Relaxed structures from a DFT study of Rh on Y's site in Y2O3 (Ia-3)

They can include metastable forms and reference structures, such as a clean host or a free molecule. Learned potentials proposed many of the starting structures, and made any amorphous part.

A periodic cell (O48RhY31, charge +2, net moment 2 μB), relaxed in DD-RSH-CAM:
80
Lattice="0 0 -10.6087 0 10.6087 0 10.6087 0 0" pbc="T T T"
Y 7.963 2.262 -10.592
Y 2.659 3.008 -10.546
O 9.312 9.359 -9.8
O 3.857 1.396 -9.567
O 6.817 3.908 -9.569
O 1.478 6.75 -9.571
O 9.791 1.299 -9.358
O 1.249 9.797 -9.317
O 1.043 3.859 -9.215
O 6.358 6.81 -9.247
O 4.17 9.137 -9.232
O 6.748 1.04 -9.131
O 3.916 4.255 -9.121
O 9.227 6.438 -9.139
Y 5.332 2.666 -8.303
Y 0.017 7.964 -8.349
Y 3.006 0.064 -7.95
Y 7.614 5.326 -7.959
Y 8.345 10.593 -7.966
Y 2.307 5.334 -7.945
Y 0.063 2.66 -7.604
Y 5.28 7.957 -7.617
O 1.395 1.044 -6.752
O 9.243 4.25 -6.812
O 3.91 6.365 -6.777
O 9.567 9.128 -6.754
O 6.7 9.566 -6.821
O 4.253 1.49 -6.694
O 6.364 3.833 -6.7
O 1.04 6.818 -6.704
O 9.135 1.38 -6.438
O 1.489 3.918 -6.357
O 6.774 6.697 -6.369
O 3.798 9.245 -6.361
Y -0.001 -0.001 -5.308
Y 5.303 0 -5.307
Y 2.664 2.308 -5.277
Y 7.956 2.994 -5.329
Y -0.001 5.304 -5.306
Y 5.304 5.304 -5.306
Y 2.65 7.615 -5.286
Y 7.941 8.3 -5.336
O 6.809 1.364 -4.252
O 9.118 6.69 -4.258
O 3.833 3.911 -4.246
O 1.471 9.228 -4.175
O 1.039 1.479 -3.86
O 9.566 3.789 -3.909
O 4.241 6.775 -3.914
O 6.353 9.119 -3.92
O 9.212 9.565 -3.862
O 3.906 1.041 -3.793
O 6.696 4.242 -3.836
O 1.363 6.359 -3.801
Y 5.325 2.651 -2.996
Y 10.543 7.949 -3.01
Y 2.993 5.281 -2.655
Y 8.299 5.275 -2.669
Y 7.6 10.543 -2.663
Y 2.262 0.016 -2.647
Y 10.59 2.644 -2.265
Y 5.275 7.942 -2.311
O 1.379 4.171 -1.474
O 6.69 6.353 -1.492
O 3.858 9.568 -1.483
O 6.437 1.471 -1.383
O 4.249 3.799 -1.366
O 9.563 6.749 -1.398
O 9.357 0.812 -1.298
O 0.816 9.309 -1.256
O 9.127 3.857 -1.043
O 3.789 6.701 -1.045
O 6.749 9.213 -1.046
O 1.294 1.248 -0.813
Y 7.947 7.6 -0.068
Y 5.303 0 -0.003
Rh 10.607 -0.001 -0.002
Y 5.303 5.304 -0.002
Y 10.607 5.304 -0.002
Y 2.643 8.346 -0.021

A periodic cell (O48RhY31, charge +1, net moment 1 μB), relaxed in DD-RSH-CAM:
80
Lattice="0 0 -10.6087 0 10.6087 0 10.6087 0 0" pbc="T T T"
Y 7.983 2.253 -10.595
Y 2.647 2.997 -10.568
O 9.271 9.325 -9.739
O 3.848 1.392 -9.567
O 6.812 3.91 -9.568
O 1.478 6.736 -9.571
O 9.737 1.336 -9.329
O 1.281 9.739 -9.276
O 1.043 3.849 -9.219
O 6.357 6.808 -9.242
O 4.194 9.137 -9.231
O 6.735 1.04 -9.132
O 3.916 4.255 -9.123
O 9.227 6.415 -9.139
Y 0.015 7.984 -8.358
Y 5.326 2.661 -8.309
Y 2.996 0.043 -7.963
Y 7.612 5.321 -7.963
Y 8.354 10.593 -7.986
Y 2.301 5.327 -7.95
Y 0.042 2.647 -7.614
Y 5.285 7.96 -7.615
O 1.391 1.044 -6.762
O 9.239 4.25 -6.81
O 3.913 6.361 -6.781
O 6.697 9.565 -6.816
O 4.254 1.488 -6.694
O 6.36 3.83 -6.697
O 1.042 6.813 -6.701
O 9.567 9.129 -6.739
O 9.135 1.38 -6.416
O 1.487 3.917 -6.356
O 6.777 6.694 -6.365
O 3.799 9.239 -6.36
Y -0.001 0 -5.307
Y 5.303 0 -5.307
Y 2.661 2.302 -5.285
Y 7.959 2.996 -5.324
Y -0.001 5.304 -5.307
Y 5.304 5.304 -5.306
Y 2.647 7.612 -5.29
Y 7.946 8.306 -5.328
O 6.807 1.368 -4.253
O 9.12 6.69 -4.258
O 3.828 3.914 -4.25
O 1.471 9.228 -4.197
O 1.039 1.478 -3.875
O 9.564 3.795 -3.912
O 4.246 6.779 -3.917
O 6.351 9.121 -3.92
O 9.215 9.565 -3.853
O 3.909 1.043 -3.798
O 6.693 4.246 -3.832
O 1.368 6.358 -3.803
Y 5.32 2.647 -2.999
Y 10.563 7.961 -3
Y 2.995 5.287 -2.65
Y 8.305 5.282 -2.664
Y 2.252 0.015 -2.627
Y 7.61 10.563 -2.65
Y 10.592 2.624 -2.256
Y 5.281 7.946 -2.305
O 1.379 4.194 -1.475
O 6.69 6.352 -1.49
O 3.872 9.568 -1.482
O 6.413 1.472 -1.383
O 4.25 3.8 -1.372
O 9.564 6.758 -1.395
O 9.324 0.872 -1.34
O 0.871 9.27 -1.286
O 9.128 3.872 -1.043
O 3.794 6.699 -1.046
O 6.757 9.216 -1.046
O 1.334 1.282 -0.872
Y 5.303 0.001 -0.003
Y -0.001 5.304 -0.002
Y 5.302 5.304 -0.002
Y 7.96 7.611 -0.048
Y 2.624 8.355 -0.018
Rh 10.606 10.606 -0.005

A periodic cell (O48RhY31), relaxed in DD-RSH-CAM:
80
Lattice="0 0 -10.6087 0 10.6087 0 10.6087 0 0" pbc="T T T"
Y 8.003 2.242 -10.599
Y 2.632 2.985 -10.583
O 9.219 9.287 -9.683
O 3.846 1.392 -9.564
O 6.807 3.911 -9.566
O 1.478 6.721 -9.572
O 9.677 1.389 -9.29
O 1.045 3.848 -9.219
O 6.357 6.803 -9.239
O 4.216 9.136 -9.23
O 1.321 9.678 -9.22
O 6.72 1.038 -9.132
O 3.919 4.257 -9.122
O 9.226 6.389 -9.14
Y 0.011 8.005 -8.369
Y 5.322 2.656 -8.313
Y 2.983 0.029 -7.979
Y 2.298 5.323 -7.955
Y 7.612 5.314 -7.968
Y 8.364 10.593 -8.008
Y 0.026 2.632 -7.627
Y 5.293 7.966 -7.617
O 1.39 1.046 -6.763
O 9.234 4.249 -6.807
O 3.917 6.361 -6.784
O 6.695 9.564 -6.81
O 4.256 1.489 -6.691
O 6.359 3.826 -6.693
O 1.044 6.809 -6.699
O 9.57 9.13 -6.723
O 9.134 1.38 -6.394
O 1.488 3.92 -6.355
O 6.78 6.69 -6.363
O 3.803 9.235 -6.363
Y 5.302 -0.001 -5.306
Y 10.606 0.001 -5.306
Y 2.655 2.298 -5.288
Y 7.964 2.994 -5.316
Y 5.302 5.304 -5.307
Y 10.607 5.305 -5.308
Y 2.643 7.613 -5.295
Y 7.951 8.309 -5.326
O 6.802 1.371 -4.253
O 3.825 3.917 -4.251
O 9.118 6.688 -4.258
O 1.47 9.228 -4.222
O 1.038 1.479 -3.89
O 9.563 3.801 -3.915
O 4.248 6.782 -3.921
O 6.351 9.119 -3.922
O 3.91 1.045 -3.803
O 6.69 4.249 -3.831
O 1.372 6.357 -3.808
O 9.216 9.56 -3.849
Y 5.315 2.643 -2.997
Y 10.582 7.974 -2.986
Y 8.308 5.284 -2.657
Y 2.241 0.013 -2.606
Y 2.995 5.295 -2.645
Y 7.624 10.582 -2.636
Y 5.283 7.952 -2.301
Y 10.592 2.603 -2.245
O 1.38 4.218 -1.475
O 6.687 6.353 -1.492
O 3.887 9.571 -1.481
O 9.286 0.928 -1.391
O 6.388 1.471 -1.383
O 4.248 3.804 -1.376
O 9.559 6.762 -1.394
O 0.928 9.219 -1.325
O 6.76 9.217 -1.05
O 9.13 3.888 -1.039
O 3.8 6.697 -1.046
O 1.389 1.323 -0.932
Rh 0.002 0.002 -0.001
Y 5.303 0 -0.002
Y 0 5.305 -0.004
Y 5.304 5.303 -0.004
Y 7.974 7.625 -0.029
Y 2.601 8.366 -0.018

A periodic cell (O48RhY31, charge -1, net moment 1 μB), relaxed in DD-RSH-CAM:
80
Lattice="0 0 -10.6087 0 10.6087 0 10.6087 0 0" pbc="T T T"
Y 7.979 2.28 -10.586
Y 2.625 2.971 -10.603
O 3.825 1.388 -9.567
O 6.775 3.928 -9.565
O 1.481 6.697 -9.577
O 9.16 9.29 -9.619
O 1.05 3.837 -9.223
O 6.357 6.8 -9.241
O 4.251 9.133 -9.231
O 1.365 9.61 -9.209
O 6.656 1.035 -9.129
O 9.422 1.65 -9.107
O 3.911 4.255 -9.135
O 9.225 6.375 -9.146
Y 0.005 8.021 -8.378
Y 5.3 2.651 -8.316
Y 2.976 0.008 -7.997
Y 8.342 0.04 -8.001
Y 2.292 5.315 -7.967
Y 7.608 5.31 -7.97
Y 10.594 2.658 -7.606
Y 5.305 7.972 -7.621
O 1.383 1.05 -6.786
O 9.218 4.275 -6.781
O 3.924 6.352 -6.802
O 6.692 9.568 -6.8
O 4.25 1.486 -6.694
O 6.351 3.822 -6.694
O 1.044 6.805 -6.714
O 9.568 9.14 -6.724
O 6.783 6.69 -6.364
O 3.815 9.227 -6.372
O 9.132 1.386 -6.31
O 1.496 3.933 -6.344
Y 10.607 -0.001 -5.313
Y 2.646 2.287 -5.297
Y 7.962 3 -5.301
Y 5.303 5.301 -5.314
Y 10.607 5.303 -5.314
Y 2.647 7.605 -5.321
Y 7.962 8.317 -5.332
Y 5.302 10.605 -5.312
O 6.79 1.377 -4.255
O 3.823 3.913 -4.259
O 9.111 6.672 -4.279
O 1.472 9.22 -4.318
O 1.041 1.465 -3.902
O 9.566 3.8 -3.912
O 4.257 6.78 -3.931
O 6.36 9.119 -3.931
O 3.914 1.038 -3.825
O 6.682 4.253 -3.824
O 1.389 6.327 -3.846
O 9.225 9.552 -3.839
Y 5.304 2.633 -3.003
Y 0.016 7.944 -3.02
Y 3 5.295 -2.653
Y 8.315 5.287 -2.658
Y 2.266 10.561 -2.624
Y 7.632 10.598 -2.63
Y 5.305 7.954 -2.31
Y 10.599 2.58 -2.247
O 1.382 4.226 -1.481
O 6.697 6.35 -1.492
O 1.185 8.955 -1.518
O 3.953 9.572 -1.495
O 9.245 0.99 -1.413
O 6.355 1.469 -1.394
O 4.248 3.802 -1.384
O 9.556 6.767 -1.403
O 3.834 6.676 -1.06
O 6.783 9.216 -1.06
O 1.45 1.315 -1.009
O 9.128 3.908 -1.047
Y 0.001 5.303 -0.009
Y 5.304 5.301 -0.009
Y 7.982 7.635 -0.02
Y 2.628 8.323 -0.042
Rh 0.001 10.607 -0.006
Y 5.305 10.605 -0.007

A periodic cell (O48RhY31, charge -2, net moment 2 μB), relaxed in DD-RSH-CAM:
80
Lattice="0 0 -10.6087 0 10.6087 0 10.6087 0 0" pbc="T T T"
Y 7.968 7.616 -10.602
Y 2.616 8.322 -10.592
O 3.822 1.389 -9.559
O 6.774 3.917 -9.571
O 1.477 6.659 -9.571
O 8.977 9.127 -9.42
O 1.05 3.822 -9.221
O 6.346 6.774 -9.224
O 4.304 9.135 -9.218
O 6.658 1.039 -9.133
O 9.414 1.631 -9.129
O 3.929 4.267 -9.12
O 9.215 6.302 -9.139
O 1.48 9.417 -8.981
Y 5.302 2.645 -8.319
Y 10.588 7.991 -8.326
Y 8.322 0.018 -7.993
Y 2.29 5.302 -7.966
Y 7.604 5.287 -7.971
Y 2.991 10.6 -7.972
Y 10.598 2.638 -7.617
Y 5.322 7.968 -7.609
O 1.388 1.051 -6.789
O 9.218 4.261 -6.777
O 3.925 6.352 -6.797
O 6.69 9.568 -6.777
O 4.267 1.491 -6.682
O 6.352 3.814 -6.684
O 1.04 6.775 -6.694
O 9.569 9.131 -6.661
O 6.792 6.682 -6.353
O 3.833 9.219 -6.351
O 9.134 1.392 -6.305
O 1.49 3.93 -6.344
Y 10.607 0.001 -5.305
Y 2.644 2.29 -5.31
Y 7.969 3.002 -5.287
Y 5.301 5.303 -5.309
Y 10.607 5.305 -5.308
Y 2.638 7.604 -5.324
Y 7.964 8.317 -5.306
Y 5.302 10.607 -5.307
O 6.771 1.388 -4.264
O 3.813 3.925 -4.259
O 9.115 6.678 -4.268
O 1.472 9.216 -4.311
O 1.039 1.48 -3.952
O 9.568 3.835 -3.921
O 4.256 6.792 -3.929
O 6.341 9.116 -3.931
O 3.917 1.042 -3.836
O 6.681 4.258 -3.819
O 1.387 6.346 -3.837
O 9.217 9.555 -3.824
Y 5.288 2.641 -3.005
Y 0.009 7.97 -2.996
Y 7.617 0.01 -2.642
Y 3.002 5.323 -2.642
Y 8.316 5.303 -2.646
Y 2.282 10.588 -2.622
Y 0.015 2.615 -2.289
Y 5.302 7.965 -2.294
O 9.126 1.19 -1.631
O 1.391 4.304 -1.476
O 6.678 6.343 -1.495
O 1.191 8.977 -1.484
O 3.947 9.571 -1.48
O 6.3 1.471 -1.395
O 4.259 3.833 -1.391
O 9.555 6.787 -1.393
O 1.63 1.482 -1.195
O 6.786 9.219 -1.057
O 9.131 3.95 -1.04
O 3.833 6.69 -1.042
Rh 0 0 -0.001
Y 7.989 2.286 -0.023
Y 2.638 2.993 -0.009
Y 0 5.305 -0.003
Y 5.304 5.303 -0.003
Y 5.304 10.607 -0.001

A periodic cell (O48RhY31, charge -3, net moment 1 μB), relaxed in DD-RSH-CAM:
80
Lattice="0 0 -10.6087 0 10.6087 0 10.6087 0 0" pbc="T T T"
Y 2.632 2.975 -10.555
Y 7.949 7.603 -10.592
Y 2.613 8.323 -10.593
Rh 1.132 0.3 -10.224
O 3.966 1.457 -9.578
O 6.773 3.919 -9.577
O 1.465 6.674 -9.565
O 8.866 9.041 -9.315
O 1.045 3.875 -9.213
O 6.324 6.76 -9.222
O 4.295 9.153 -9.218
O 6.666 1.017 -9.142
O 9.307 1.705 -9.074
O 3.924 4.277 -9.105
O 9.206 6.26 -9.148
O 1.425 9.378 -8.88
Y 5.341 2.644 -8.327
Y 10.526 7.958 -8.297
Y 8.307 0.021 -7.997
Y 2.983 0.067 -8.025
Y 2.282 5.314 -7.968
Y 7.604 5.275 -7.971
Y 0.018 2.596 -7.663
Y 5.311 7.982 -7.612
O 9.22 4.25 -6.783
O 3.924 6.351 -6.795
O 6.675 9.571 -6.768
O 1.399 1.044 -6.733
O 4.26 1.503 -6.69
O 6.364 3.82 -6.673
O 1.026 6.758 -6.691
O 9.561 9.117 -6.627
O 6.784 6.682 -6.358
O 3.831 9.213 -6.351
O 9.144 1.382 -6.281
O 1.503 3.918 -6.349
Y 2.634 2.279 -5.295
Y 7.978 2.991 -5.293
Y 5.302 5.3 -5.305
Y 10.606 5.275 -5.328
Y 2.639 7.601 -5.339
Y 7.952 8.315 -5.306
Y 5.28 10.599 -5.317
Y 10.603 10.604 -5.299
O 6.749 1.386 -4.289
O 3.812 3.924 -4.255
O 9.097 6.651 -4.292
O 1.468 9.205 -4.349
O 1.04 1.461 -3.929
O 9.571 3.828 -3.926
O 1.389 6.303 -3.869
O 4.255 6.787 -3.929
O 6.327 9.109 -3.943
O 3.904 1.025 -3.836
O 6.679 4.251 -3.817
O 9.211 9.534 -3.81
Y 5.274 2.633 -3.007
Y 0.01 7.919 -3.036
Y 7.604 0.021 -2.663
Y 2.999 5.321 -2.628
Y 8.312 5.298 -2.648
Y 2.289 10.518 -2.624
Y 0 2.623 -2.307
Y 5.309 7.956 -2.297
O 9.053 1.287 -1.742
O 1.324 8.768 -1.621
O 1.395 4.297 -1.469
O 6.671 6.321 -1.5
O 3.993 9.564 -1.513
O 6.274 1.463 -1.409
O 4.259 3.83 -1.392
O 9.537 6.793 -1.404
O 1.648 1.478 -1.211
O 6.809 9.209 -1.072
O 9.133 3.97 -1.04
O 3.844 6.686 -1.033
Y 5.314 -0.001 -0.011
Y 7.993 2.283 -0.044
Y 0.007 5.316 -0.016
Y 5.292 5.293 -0.005

A periodic cell (O48RhY31, charge -4), relaxed in DD-RSH-CAM:
80
Lattice="0 0 -10.6087 0 10.6087 0 10.6087 0 0" pbc="T T T"
Y 7.936 7.595 -10.59
Y 2.606 8.363 -10.564
Y 2.608 2.909 -10.528
Rh 1.316 0.247 -10.274
O 4.047 1.504 -9.584
O 6.77 3.922 -9.577
O 1.458 6.67 -9.562
O 8.824 9.021 -9.293
O 6.675 1.003 -9.153
O 1.038 3.882 -9.211
O 9.199 6.252 -9.155
O 6.318 6.748 -9.218
O 4.338 9.146 -9.216
O 3.923 4.284 -9.087
O 9.255 1.762 -9.049
O 1.432 9.339 -8.825
Y 5.359 2.643 -8.319
Y 10.523 7.97 -8.295
Y 2.96 0.095 -8.091
Y 8.309 0.03 -8.006
Y 2.279 5.316 -7.975
Y 7.608 5.276 -7.973
Y 0.033 2.579 -7.683
Y 5.312 7.99 -7.607
O 9.223 4.258 -6.78
O 3.923 6.35 -6.792
O 6.678 9.581 -6.763
O 1.402 1.043 -6.724
O 4.266 1.514 -6.686
O 6.378 3.829 -6.665
O 1.02 6.756 -6.687
O 9.56 9.119 -6.62
O 1.504 3.918 -6.35
O 6.787 6.685 -6.354
O 9.149 1.379 -6.275
O 3.845 9.197 -6.331
Y 2.628 2.27 -5.292
Y 7.985 2.99 -5.294
Y 0 5.272 -5.33
Y 5.297 5.299 -5.306
Y 2.636 7.605 -5.338
Y 7.953 8.322 -5.309
Y 0.008 10.604 -5.296
Y 5.264 10.6 -5.322
O 6.745 1.388 -4.297
O 3.81 3.925 -4.257
O 9.095 6.652 -4.294
O 1.465 9.199 -4.335
O 6.329 9.105 -3.95
O 1.024 1.468 -3.941
O 9.563 3.838 -3.932
O 1.388 6.301 -3.867
O 4.254 6.78 -3.933
O 3.9 1.032 -3.83
O 6.677 4.254 -3.817
O 9.209 9.533 -3.808
Y 5.268 2.633 -3.008
Y 0.011 7.92 -3.037
Y 7.594 0.019 -2.668
Y 2.992 5.313 -2.613
Y 8.31 5.297 -2.647
Y 2.284 10.524 -2.562
Y 10.602 2.62 -2.301
Y 5.309 7.944 -2.304
O 9.024 1.3 -1.758
O 1.306 8.757 -1.609
O 4.024 9.541 -1.56
O 1.381 4.319 -1.471
O 6.67 6.307 -1.494
O 6.264 1.456 -1.421
O 4.26 3.824 -1.396
O 9.527 6.794 -1.408
O 1.614 1.529 -1.26
O 6.816 9.202 -1.081
O 9.126 3.976 -1.043
O 3.847 6.678 -1.039
Y 5.294 -0.001 -0.019
Y 7.981 2.287 -0.049
Y 0.013 5.32 -0.016
Y 5.27 5.284 0.001

A periodic cell (O48RhY31, charge +4, net moment 4 μB), relaxed in DD-RSH-CAM:
80
Lattice="0 0 -10.6087 0 10.6087 0 10.6087 0 0" pbc="T T T"
Y 7.947 2.259 -10.607
Y 2.672 3.028 -10.53
O 9.343 9.379 -9.854
O 3.857 1.401 -9.569
O 6.821 3.882 -9.6
O 1.48 6.768 -9.566
O 9.844 1.263 -9.38
O 1.219 9.855 -9.341
O 1.044 3.871 -9.212
O 9.239 6.432 -9.155
O 6.373 6.79 -9.171
O 4.135 9.138 -9.236
O 6.758 1.031 -9.127
O 3.919 4.254 -9.117
Y 5.33 2.663 -8.298
Y 0.016 7.93 -8.323
Y 7.666 5.229 -8.062
Y 8.331 10.587 -7.951
Y 2.998 0.104 -7.942
Y 2.317 5.337 -7.944
Y 5.185 8.02 -7.696
Y 0.077 2.68 -7.593
O 9.249 4.246 -6.821
O 3.961 6.386 -6.785
O 9.588 9.155 -6.754
O 6.7 9.463 -6.833
O 1.398 1.061 -6.749
O 4.259 1.494 -6.692
O 6.372 3.867 -6.714
O 1.052 6.82 -6.704
O 9.125 1.379 -6.456
O 1.493 3.927 -6.353
O 3.781 9.262 -6.382
O 6.944 6.632 -6.311
Y 0.02 0.025 -5.307
Y 2.66 2.31 -5.273
Y 7.946 2.995 -5.332
Y 5.208 5.221 -5.28
Y 10.607 5.311 -5.31
Y 2.651 7.622 -5.279
Y 8.015 8.405 -5.279
Y 5.293 10.606 -5.3
O 6.8 1.36 -4.257
O 9.087 6.711 -4.279
O 3.816 3.902 -4.233
O 1.48 9.231 -4.164
O 9.556 3.803 -3.912
O 6.672 4.25 -3.85
O 4.24 6.755 -3.919
O 6.365 9.132 -3.911
O 3.909 1.031 -3.797
O 1.05 1.485 -3.845
O 1.351 6.364 -3.799
O 9.229 9.595 -3.848
Y 5.325 2.643 -2.983
Y 10.542 7.938 -3.013
Y 2.282 0.011 -2.675
Y 8.277 5.279 -2.671
Y 7.582 10.545 -2.656
Y 2.977 5.286 -2.638
Y 10.583 2.68 -2.295
Y 5.274 7.933 -2.317
O 1.376 4.154 -1.476
O 6.683 6.355 -1.466
O 3.844 9.563 -1.483
O 6.439 1.466 -1.382
O 4.248 3.807 -1.359
O 9.556 6.75 -1.411
O 9.377 0.756 -1.27
O 0.759 9.334 -1.233
O 9.123 3.844 -1.048
O 3.783 6.705 -1.035
O 6.739 9.208 -1.035
O 1.256 1.218 -0.742
Y 7.937 7.588 -0.073
Rh 0 0.001 0.001
Y 5.297 0.007 -0.014
Y 0.006 5.307 -0.018
Y 5.288 5.303 -0.002
Y 2.642 8.33 -0.038

A periodic cell (O48RhY31, charge +4, net moment 4 μB), relaxed in HSE06:
80
Lattice="0 0 -10.6087 0 10.6087 0 10.6087 0 0" pbc="T T T"
Y 7.948 2.271 -10.599
Y 2.672 3.025 -10.536
O 9.318 9.367 -9.842
O 3.847 1.395 -9.577
O 6.822 3.892 -9.596
O 1.486 6.757 -9.567
O 9.829 1.288 -9.369
O 1.231 9.842 -9.318
O 1.039 3.861 -9.217
O 6.371 6.801 -9.172
O 4.139 9.134 -9.247
O 6.749 1.028 -9.12
O 3.923 4.256 -9.113
O 9.242 6.432 -9.143
Y 5.329 2.661 -8.294
Y 0.025 7.933 -8.318
Y 7.668 5.241 -8.039
Y 8.328 10.585 -7.954
Y 2.998 0.096 -7.941
Y 2.321 5.332 -7.944
Y 5.183 8.019 -7.696
Y 0.072 2.678 -7.597
O 1.39 1.051 -6.759
O 9.254 4.247 -6.82
O 3.963 6.381 -6.79
O 9.586 9.144 -6.752
O 6.691 9.471 -6.84
O 4.262 1.497 -6.689
O 6.37 3.853 -6.706
O 1.052 6.823 -6.698
O 9.118 1.373 -6.452
O 1.498 3.928 -6.352
O 3.774 9.262 -6.372
O 6.933 6.634 -6.312
Y 0.013 0.02 -5.306
Y 5.291 0.002 -5.296
Y 2.661 2.314 -5.28
Y 7.947 2.984 -5.332
Y 5.229 5.237 -5.28
Y 0.004 5.305 -5.308
Y 2.65 7.625 -5.275
Y 8 8.389 -5.287
O 6.808 1.357 -4.259
O 9.074 6.697 -4.285
O 3.813 3.907 -4.24
O 1.487 9.235 -4.169
O 1.046 1.491 -3.854
O 9.559 3.796 -3.918
O 4.246 6.77 -3.92
O 6.354 9.124 -3.915
O 3.914 1.034 -3.79
O 6.679 4.253 -3.841
O 1.346 6.362 -3.789
O 9.229 9.592 -3.84
Y 5.328 2.651 -2.986
Y 10.543 7.942 -3.013
Y 2.286 0.018 -2.673
Y 8.278 5.274 -2.662
Y 7.585 10.548 -2.661
Y 2.977 5.285 -2.646
Y 10.579 2.678 -2.302
Y 5.274 7.938 -2.313
O 1.374 4.16 -1.486
O 6.682 6.354 -1.47
O 3.85 9.568 -1.49
O 6.435 1.477 -1.38
O 4.253 3.799 -1.359
O 9.56 6.762 -1.406
O 9.367 0.771 -1.296
O 0.773 9.308 -1.246
O 9.119 3.851 -1.044
O 3.779 6.696 -1.035
O 6.753 9.215 -1.03
O 1.282 1.232 -0.756
Y 7.941 7.592 -0.068
Rh 0 0.002 -0.001
Y 5.299 0.008 -0.017
Y 0.004 5.306 -0.016
Y 5.29 5.299 -0.003
Y 2.64 8.319 -0.045

A periodic cell (O48RhY31, charge +4, net moment 4 μB), relaxed in DD-RSH-CAM:
80
Lattice="0 0 -10.6087 0 10.6087 0 10.6087 0 0" pbc="T T T"
Y 5.303 0.017 -10.586
Y 7.938 2.281 -10.596
Y 10.594 5.3 -10.604
Y 2.672 3.003 -10.511
O 9.341 9.377 -9.859
O 3.861 1.398 -9.552
O 6.817 3.909 -9.576
O 1.483 6.758 -9.581
O 9.866 1.257 -9.39
O 6.355 6.803 -9.25
O 1.231 9.845 -9.346
O 1.041 3.857 -9.212
O 4.153 9.126 -9.233
O 6.762 1.049 -9.125
O 3.918 4.26 -9.117
O 9.227 6.441 -9.143
Y 0.008 7.948 -8.351
Y 5.335 2.662 -8.301
Y 2.312 5.331 -7.95
Y 7.623 5.329 -7.965
Y 3.02 0.077 -7.93
Y 8.315 10.583 -7.932
Y 0.079 2.671 -7.584
Y 5.276 7.949 -7.62
O 9.248 4.249 -6.805
O 3.897 6.373 -6.751
O 9.563 9.124 -6.77
O 6.697 9.557 -6.808
O 1.399 1.045 -6.74
O 4.256 1.497 -6.683
O 6.371 3.821 -6.708
O 1.012 6.82 -6.726
O 9.132 1.378 -6.455
O 1.491 3.92 -6.358
O 6.76 6.679 -6.36
O 3.791 9.251 -6.363
Y 5.329 5.217 -5.387
Y 2.556 7.664 -5.378
Y 5.302 0.001 -5.301
Y 10.593 0.004 -5.306
Y 2.664 2.318 -5.272
Y 7.966 2.979 -5.326
Y 10.604 5.288 -5.311
Y 7.943 8.282 -5.334
O 9.144 6.684 -4.255
O 6.813 1.352 -4.246
O 3.828 3.959 -4.225
O 1.457 9.239 -4.178
O 4.297 6.949 -3.981
O 9.572 3.782 -3.908
O 6.691 4.243 -3.855
O 6.333 9.087 -3.901
O 9.2 9.557 -3.859
O 3.905 1.053 -3.792
O 1.042 1.479 -3.844
O 1.44 6.374 -3.818
Y 5.333 2.65 -2.989
Y 10.536 7.941 -3.021
Y 2.286 0.02 -2.679
Y 8.297 5.271 -2.675
Y 7.596 10.542 -2.673
Y 2.917 5.184 -2.589
Y 10.57 2.642 -2.284
Y 5.327 8.011 -2.212
O 1.371 4.138 -1.473
O 6.699 6.363 -1.482
O 3.855 9.587 -1.46
O 6.447 1.48 -1.377
O 9.574 6.741 -1.403
O 9.377 0.759 -1.278
O 4.236 3.783 -1.349
O 0.756 9.343 -1.234
O 3.778 6.699 -1.14
O 9.127 3.842 -1.045
O 6.759 9.225 -1.02
O 1.266 1.22 -0.75
Y 7.952 7.581 -0.068
Rh 0.002 0.001 0
Y 5.312 5.295 -0.001
Y 2.659 8.333 -0.024
